Relaxed structures: TaAs2BiO10

In TaAs2BiO10 at 8 GPa, every Bi atom was replaced by P or Sb. Each began in the structure of TaAs2BiO10, and the atoms and the lattice relaxed at 8 GPa within its symmetry.

TaAs2BiO10 (Fmm2), at 8 GPa, relaxed in LDA (SIESTA):
{"group": "Fmm2", "cell": {"a": 7.207, "b": 7.393, "c": 11.804}, "sites": [["As", "8c", 0, 0.2433, 0.9851], ["Bi", "4a", 0, 0, 0.2314], ["O", "4a", 0, 0, 0.0219], ["O", "4a", 0, 0, 0.5292], ["O", "8b", 0.25, 0.25, 0.0064], ["O", "8c", 0, 0.2415, 0.6432], ["O", "8c", 0, 0.2474, 0.8383], ["O", "8d", 0.2251, 0, 0.782], ["Ta", "4a", 0, 0, 0.7075]]}

TaAs2PO10 (Fmmm), at 8 GPa, relaxed in r2SCAN (VASP):
{"group": "Fmmm", "cell": {"a": 6.529, "b": 7.002, "c": 11.501}, "sites": [["As", "8d", 0.25, 0, 0.25], ["O", "8f", 0.25, 0.25, 0.25], ["O", "8h", 0, 0.2353, 0.5], ["O", "8i", 0, 0, 0.1875], ["O", "16n", 0.1968, 0, 0.4055], ["P", "4b", 0, 0, 0.5], ["Ta", "4a", 0, 0, 0]]}

TaAs2PO10 (Fmmm), at 8 GPa, relaxed in PBEsol (VASP):
{"group": "Fmmm", "cell": {"a": 6.541, "b": 7.028, "c": 11.558}, "sites": [["As", "8d", 0.25, 0, 0.25], ["O", "8f", 0.25, 0.25, 0.25], ["O", "8h", 0, 0.2356, 0.5], ["O", "8i", 0, 0, 0.1859], ["O", "16n", 0.1981, 0, 0.4062], ["P", "4b", 0, 0, 0.5], ["Ta", "4a", 0, 0, 0]]}

TaAs2PO10 (Fmmm), at 8 GPa, relaxed in LDA (SIESTA):
{"group": "Fmmm", "cell": {"a": 6.512, "b": 7.011, "c": 11.577}, "sites": [["As", "8d", 0.25, 0, 0.25], ["O", "8f", 0.25, 0.25, 0.25], ["O", "8h", 0, 0.2365, 0], ["O", "8i", 0, 0, 0.3163], ["O", "16n", 0.1993, 0, 0.0929], ["P", "4a", 0, 0, 0], ["Ta", "4b", 0, 0, 0.5]]}

TaAs2SbO10 (Fmm2), at 8 GPa, relaxed in r2SCAN (VASP):
{"group": "Fmm2", "cell": {"a": 6.938, "b": 7.16, "c": 12.134}, "sites": [["As", "8d", 0.2406, 0, 0.0063], ["O", "4a", 0, 0, 0.0361], ["O", "4a", 0, 0, 0.4564], ["O", "8b", 0.25, 0.25, 0.4915], ["O", "8c", 0, 0.2365, 0.2372], ["O", "8d", 0.2217, 0, 0.8506], ["O", "8d", 0.2232, 0, 0.6501], ["Sb", "4a", 0, 0, 0.7441], ["Ta", "4a", 0, 0, 0.2921]]}

TaAs2SbO10 (Fmm2), at 8 GPa, relaxed in LDA (SIESTA):
{"group": "Fmm2", "cell": {"a": 6.995, "b": 7.153, "c": 12.17}, "sites": [["As", "8d", 0.2405, 0, 0.2236], ["O", "4a", 0, 0, 0.2584], ["O", "4a", 0, 0, 0.67], ["O", "8b", 0.25, 0.25, 0.1969], ["O", "8c", 0, 0.2326, 0.4471], ["O", "8d", 0.2262, 0, 0.0649], ["O", "8d", 0.2286, 0, 0.8691], ["Sb", "4a", 0, 0, 0.9612], ["Ta", "4a", 0, 0, 0.5073]]}
